Relaxed structures: Ti4Pd4Zn

One point defect at a time was put into Ti4Pd4Zn: Ti vacancy; Zn-on-Ti antisite; Pd vacancy. The perfect cell has 27 atoms. Its lattice was held, and the atoms relaxed.

A neutral Ti vacancy in Ti4Pd4Zn (I4/mmm), 27-atom cell, relaxed in r2SCAN:
{"group": "Imm2", "cell": {"a": 8.464, "b": 11.508, "c": 8.464}, "sites": [["Pd", "4c", 0.1564, 0.5, 0.1807], ["Pd", "4c", 0.1642, 0.5, 0.835], ["Pd", "8e", 0.1701, 0.1652, 0.1573], ["Pd", "8e", 0.1724, 0.1743, 0.8348], ["Ti", "2a", 0, 0, 0.2991], ["Ti", "4c", 0.1695, 0.5, 0.4978], ["Ti", "4d", 0, 0.3165, 0.3384], ["Ti", "4d", 0, 0.3313, 0.673], ["Ti", "8e", 0.1657, 0.1471, 0.5151], ["Zn", "2a", 0, 0, 0.9436], ["Zn", "4d", 0, 0.3321, 0.0036]]}

A neutral Ti vacancy in Ti4Pd4Zn (I4/mmm), 27-atom cell, relaxed in PBEsol:
{"group": "Imm2", "cell": {"a": 8.397, "b": 11.44, "c": 8.397}, "sites": [["Pd", "4c", 0.157, 0.5, 0.1804], ["Pd", "4c", 0.1642, 0.5, 0.8342], ["Pd", "8e", 0.1697, 0.1657, 0.1584], ["Pd", "8e", 0.1728, 0.1742, 0.8353], ["Ti", "2a", 0, 0, 0.2973], ["Ti", "4c", 0.17, 0.5, 0.499], ["Ti", "4d", 0, 0.3177, 0.3385], ["Ti", "4d", 0, 0.3308, 0.673], ["Ti", "8e", 0.1657, 0.1476, 0.5142], ["Zn", "2a", 0, 0, 0.9422], ["Zn", "4d", 0, 0.3326, 0.0037]]}

A neutral Zn-on-Ti antisite in Ti4Pd4Zn (I4/mmm), 27-atom cell, relaxed in r2SCAN:
{"group": "Imm2", "cell": {"a": 8.464, "b": 11.508, "c": 8.464}, "sites": [["Pd", "4c", 0.1596, 0.5, 0.1715], ["Pd", "4c", 0.1668, 0.5, 0.8352], ["Pd", "8e", 0.1676, 0.165, 0.1622], ["Pd", "8e", 0.1691, 0.1701, 0.8319], ["Ti", "2a", 0, 0, 0.3208], ["Ti", "4c", 0.17, 0.5, 0.4976], ["Ti", "4d", 0, 0.3263, 0.3329], ["Ti", "4d", 0, 0.3346, 0.6724], ["Ti", "8e", 0.1708, 0.1618, 0.5051], ["Zn", "2a", 0, 0, 0.6746], ["Zn", "2a", 0, 0, 0.9861], ["Zn", "4d", 0, 0.3316, 0.0013]]}

A neutral Zn-on-Ti antisite in Ti4Pd4Zn (I4/mmm), 27-atom cell, relaxed in PBEsol:
{"group": "Imm2", "cell": {"a": 8.397, "b": 11.44, "c": 8.397}, "sites": [["Pd", "4c", 0.1602, 0.5, 0.1707], ["Pd", "4c", 0.1667, 0.5, 0.8344], ["Pd", "8e", 0.1673, 0.1653, 0.1633], ["Pd", "8e", 0.1692, 0.1696, 0.8322], ["Ti", "2a", 0, 0, 0.3213], ["Ti", "4c", 0.1704, 0.5, 0.4982], ["Ti", "4d", 0, 0.3273, 0.3325], ["Ti", "4d", 0, 0.3343, 0.6722], ["Ti", "8e", 0.1709, 0.1624, 0.5046], ["Zn", "2a", 0, 0, 0.6738], ["Zn", "2a", 0, 0, 0.987], ["Zn", "4d", 0, 0.3317, 0.0009]]}

A neutral Pd vacancy in Ti4Pd4Zn (I4/mmm), 27-atom cell, relaxed in r2SCAN:
{"group": "Fmm2", "cell": {"a": 11.508, "b": 11.97, "c": 11.97}, "sites": [["Pd", "4a", 0, 0, 0.6712], ["Pd", "8c", 0, 0.1578, 0.5028], ["Pd", "8d", 0.1398, 0, 0.175], ["Pd", "8d", 0.1778, 0, 0.8304], ["Pd", "16e", 0.165, 0.1684, 0.9968], ["Ti", "8c", 0, 0.1609, 0.8324], ["Ti", "8c", 0, 0.1795, 0.1567], ["Ti", "16e", 0.1554, 0.1639, 0.3349], ["Ti", "16e", 0.1764, 0.1585, 0.6676], ["Zn", "4a", 0, 0, 0.0005], ["Zn", "8d", 0.1762, 0, 0.5013]]}

A neutral Pd vacancy in Ti4Pd4Zn (I4/mmm), 27-atom cell, relaxed in PBEsol:
{"group": "Fmm2", "cell": {"a": 11.44, "b": 11.875, "c": 11.875}, "sites": [["Pd", "4a", 0, 0, 0.6711], ["Pd", "8c", 0, 0.1592, 0.5026], ["Pd", "8d", 0.146, 0, 0.172], ["Pd", "8d", 0.1754, 0, 0.8312], ["Pd", "16e", 0.1653, 0.1686, 0.9971], ["Ti", "8c", 0, 0.1628, 0.8336], ["Ti", "8c", 0, 0.176, 0.1583], ["Ti", "16e", 0.1573, 0.1628, 0.3348], ["Ti", "16e", 0.1741, 0.1604, 0.6672], ["Zn", "4a", 0, 0, 0.9997], ["Zn", "8d", 0.1746, 0, 0.5021]]}
